Relaxed structures: TaSSe

In a sheet of TaSSe, one S atom in 12 was replaced by Cl, As or Br. All runs used one cell of 36 atoms, in which the atoms and the in-plane lattice relaxed.

Cl substituting for S in a sheet of TaSSe, 1 in 12, relaxed in r2SCAN (VASP):
36
Lattice="-10.2126 5.8962 0 0 -11.7925 0 0 0 16.2502" pbc="T T F"
Se -3.41 -9.819 6.489
Se -5.129 -6.866 6.51
Se -1.711 -6.878 6.489
Se 0 -3.957 6.51
Se -6.803 -3.923 6.489
Se -8.501 -0.982 6.489
Se -5.084 -0.97 6.51
Se -1.698 -0.991 6.489
Se -8.514 4.905 6.489
Se 0 -9.827 6.649
Se -3.404 -3.931 6.591
Se -6.808 1.965 6.591
Ta -5.026 -8.801 8.239
Ta -1.802 -8.787 8.213
Ta -3.402 -5.987 8.239
Ta -6.841 -5.877 8.203
Ta 0 -5.934 8.203
Ta -8.41 -2.89 8.213
Ta -5.186 -2.905 8.239
Ta -1.624 -2.9 8.239
Ta -6.811 -0.091 8.239
Ta 0 -0.116 8.213
Ta -3.372 0.019 8.203
Ta -8.588 2.996 8.239
S -8.496 -6.865 9.743
S -1.683 -6.873 9.743
S -5.16 -6.848 9.729
S -6.813 -3.95 9.743
S 0 -3.993 9.729
S -3.404 -3.931 9.675
S -8.53 -0.977 9.743
S -5.053 -0.952 9.729
S -1.717 -0.969 9.743
S -3.4 1.946 9.743
S -6.808 1.965 9.675
Cl 0 -9.827 9.798

Cl substituting for S in a sheet of TaSSe, 1 in 12, relaxed in PBEsol (VASP):
36
Lattice="-10.0807 5.8201 0 0 -11.6402 0 0 0 16.2502" pbc="T T F"
Se -3.366 -9.694 6.484
Se -5.049 -6.785 6.499
Se -1.688 -6.789 6.484
Se -6.715 -3.874 6.484
Se 0 -3.89 6.499
Se -8.392 -0.968 6.484
Se -5.032 -0.965 6.499
Se -1.677 -0.978 6.484
Se -8.403 4.842 6.484
Se 0 -9.7 6.626
Se -3.36 -3.88 6.578
Se -6.721 1.94 6.578
Ta -4.976 -8.695 8.243
Ta -1.77 -8.679 8.216
Ta -3.359 -5.894 8.243
Ta -6.735 -5.811 8.205
Ta 0 -5.837 8.205
Ta -8.311 -2.858 8.216
Ta -5.105 -2.875 8.243
Ta -1.617 -2.872 8.243
Ta -6.722 -0.074 8.243
Ta 0 -0.103 8.216
Ta -3.345 0.009 8.205
Ta -8.464 2.948 8.243
S -8.385 -6.773 9.75
S -5.081 -6.767 9.743
S -1.658 -6.786 9.75
S -6.728 -3.902 9.75
S -3.36 -3.88 9.684
S 0 -3.927 9.743
S -8.423 -0.965 9.75
S -1.695 -0.953 9.75
S -5 -0.947 9.743
S -6.721 1.94 9.684
S -3.353 1.918 9.75
Cl 0 -9.7 9.774

As substituting for S in a sheet of TaSSe, 1 in 12, relaxed in r2SCAN (VASP):
36
Lattice="-10.2427 5.9136 0 0 -11.8273 0 0 0 16.2502" pbc="T T F"
Se -3.414 -3.942 6.436
Se -6.828 1.971 6.436
Se -3.405 -9.858 6.543
Se 0 -9.856 6.545
Se -8.539 -6.89 6.543
Se -5.108 -6.907 6.523
Se -1.701 -6.907 6.543
Se -6.838 -3.944 6.543
Se 0 -3.927 6.523
Se -8.542 -0.993 6.543
Se -5.134 -0.993 6.523
Se -1.704 -0.977 6.543
Ta -6.808 -5.926 8.238
Ta 0 -5.89 8.238
Ta -3.422 -5.826 8.204
Ta -5.041 -2.994 8.204
Ta -1.78 -3.007 8.204
Ta -3.435 -0.012 8.238
Ta -6.821 0.088 8.204
Ta -8.463 2.906 8.204
Ta -5.201 2.919 8.204
Ta 0 -11.797 8.276
Ta -1.681 -8.886 8.276
Ta -8.562 -2.972 8.276
S -5.078 -6.925 9.691
S -1.728 -6.874 9.701
S -6.796 -3.937 9.701
S 0 -3.892 9.691
S -8.515 -0.96 9.701
S -5.165 -1.011 9.691
S -1.719 -1.016 9.701
S -3.447 1.977 9.701
S -8.524 4.897 9.701
S -3.414 -3.942 9.761
S -6.828 1.971 9.761
As 0 -9.856 9.955

As substituting for S in a sheet of TaSSe, 1 in 12, relaxed in PBEsol (VASP):
36
Lattice="-10.0913 5.8262 0 0 -11.6524 0 0 0 16.2502" pbc="T T F"
Se -3.36 -9.706 6.515
Se 0 -9.71 6.541
Se -5.048 -6.796 6.508
Se -1.684 -6.803 6.515
Se -6.731 -3.88 6.515
Se -3.364 -3.884 6.461
Se 0 -3.887 6.508
Se -8.408 -0.976 6.515
Se -5.043 -0.97 6.508
Se -1.676 -0.97 6.515
Se -6.728 1.942 6.461
Se -8.415 4.856 6.515
Ta -6.746 -5.816 8.235
Ta -3.385 -5.783 8.213
Ta 0 -5.847 8.235
Ta -1.709 -2.953 8.213
Ta -4.998 -2.917 8.213
Ta -6.707 0.043 8.213
Ta -3.345 0.011 8.235
Ta -8.383 2.874 8.213
Ta -5.093 2.91 8.213
Ta -1.682 -8.739 8.262
Ta -8.409 -2.913 8.262
Ta 0 0 8.262
S -5.035 -6.803 9.715
S -1.707 -6.768 9.725
S -6.69 -3.877 9.725
S -3.364 -3.884 9.749
S 0 -3.872 9.715
S -5.056 -0.977 9.715
S -1.695 -1.007 9.725
S -8.385 -0.942 9.725
S -6.728 1.942 9.749
S -3.402 1.949 9.725
S -8.396 4.819 9.725
As 0 -9.71 9.933

Br substituting for S in a sheet of TaSSe, 1 in 12, relaxed in r2SCAN (VASP):
36
Lattice="-10.2314 5.9071 0 0 -11.8142 0 0 0 16.2502" pbc="T T F"
Se -3.409 -9.841 6.491
Se -5.139 -6.878 6.487
Se -1.709 -6.895 6.491
Se 0 -3.965 6.487
Se -6.822 -3.933 6.491
Se -8.523 -0.988 6.491
Se -5.093 -0.971 6.487
Se -1.701 -0.986 6.491
Se -8.531 4.921 6.491
Se -3.41 -3.938 6.563
Se -6.821 1.969 6.563
Se 0 -9.845 6.739
Ta -5.05 -8.812 8.217
Ta -1.843 -8.781 8.242
Ta -3.42 -5.988 8.217
Ta -6.838 -5.897 8.195
Ta 0 -5.927 8.195
Ta -8.388 -2.874 8.242
Ta -5.181 -2.905 8.217
Ta -1.63 -2.921 8.217
Ta 0 -0.159 8.242
Ta -6.812 -0.081 8.217
Ta -3.393 0.01 8.195
Ta -8.601 2.986 8.217
S -8.488 -6.901 9.738
S -5.159 -6.867 9.717
S -1.694 -6.854 9.738
S -6.794 -3.967 9.738
S 0 -3.988 9.717
S -3.41 -3.938 9.656
S -5.072 -0.96 9.717
S -1.743 -0.994 9.738
S -8.537 -0.947 9.738
S -3.438 1.941 9.738
S -6.821 1.969 9.656
Br 0 -9.845 9.998

Br substituting for S in a sheet of TaSSe, 1 in 12, relaxed in PBEsol (VASP):
36
Lattice="-10.0993 5.8308 0 0 -11.6616 0 0 0 16.2502" pbc="T T F"
Se -3.366 -9.712 6.485
Se -5.061 -6.796 6.479
Se -1.688 -6.806 6.485
Se -6.733 -3.881 6.485
Se 0 -3.901 6.479
Se -8.411 -0.975 6.485
Se -5.038 -0.965 6.479
Se -1.678 -0.975 6.485
Se -8.421 4.856 6.485
Se -3.366 -3.887 6.553
Se -6.733 1.944 6.553
Se 0 -9.718 6.708
Ta -4.998 -8.705 8.222
Ta -1.806 -8.675 8.241
Ta -3.376 -5.896 8.222
Ta -6.739 -5.827 8.197
Ta 0 -5.838 8.197
Ta -5.102 -2.875 8.222
Ta -1.622 -2.891 8.222
Ta -8.293 -2.845 8.241
Ta -6.723 -0.066 8.222
Ta 0 -0.142 8.241
Ta -3.36 0.004 8.197
Ta -8.478 2.94 8.222
S -8.38 -6.809 9.744
S -5.083 -6.783 9.731
S -1.671 -6.768 9.744
S -6.709 -3.915 9.744
S -3.366 -3.887 9.668
S 0 -3.926 9.731
S -5.016 -0.953 9.731
S -1.719 -0.978 9.744
S -8.429 -0.937 9.744
S -6.733 1.944 9.668
S -3.39 1.916 9.744
Br 0 -9.718 9.967
